Orthorhombic LaGaOS2 from first principles

This crystal was modelled from LaGaOSe2 (Pca21) by replacing Se by S.

Method
We optimised the atoms and lattice with plane-wave HSE06, keeping the symmetry. We then ran r2SCAN+D3(BJ)-ATM on the result. For comparison we relaxed it with r2SCAN and the machine-learned potential SevenNet-l3i5.

Computing times, on virtual CPUs of a shared Intel Xeon server
Method | k-points | One run
HSE06 | 6×3×6 | 6.9 min on 8 CPUs
r2SCAN | 6×3×6 | 2.9 min on 6 CPUs
r2SCAN+D3(BJ)-ATM | 6×3×6 | 5.1 min on 2 CPUs
SevenNet-l3i5 | n/a | 1.8 s on 1 CPU
One run is the wall time to compute the 20-atom cell from scratch, at fixed geometry with those k-points, plus any analysis of its bands, orbitals and charges, which differs between methods.

The formation energy's elemental references include the S8 molecule.

Structure
{"space_group": "Pca21 (No. 29)", "abc_angstrom": [5.893, 11.772, 5.829], "angles": [90, 90, 90], "sites": [["O", "4a", 0.7495, 0.001, 0.2377], ["Ga", "4a", 0.0746, 0.4004, 0.4077], ["S", "4a", 0.992, 0.2252, 0.492], ["S", "4a", 0.0484, 0.421, 0.0118], ["La", "4a", 0.4987, 0.1016, 0.4897]]}

La has 4 O at 2.38 to 2.40 Å; Ga has 4 S at 2.18 to 2.33 Å.

Properties
Property | HSE06 | r2SCAN | SevenNet-l3i5 | r2SCAN+D3(BJ)-ATM
Band gap (eV) | 3.59 | 2.88 | n/a | 2.90
Formation energy (eV/atom) | −2.082 | −2.186 | −1.947 | n/a
Volume per atom (Å³) | 20.22 | 20.19 | 20.60 | n/a
Bulk modulus (GPa) | n/a | n/a | 59 | n/a
Harmonic-mean electron mass (m_e) | n/a | 1.455 | n/a | 1.431
Harmonic-mean hole mass (m_e) | n/a | 0.71 | n/a | 0.71

In HSE06 the gap is direct.

Stability
At 0 K, SevenNet-l3i5 finds no imaginary vibration in a supercell of 80 atoms.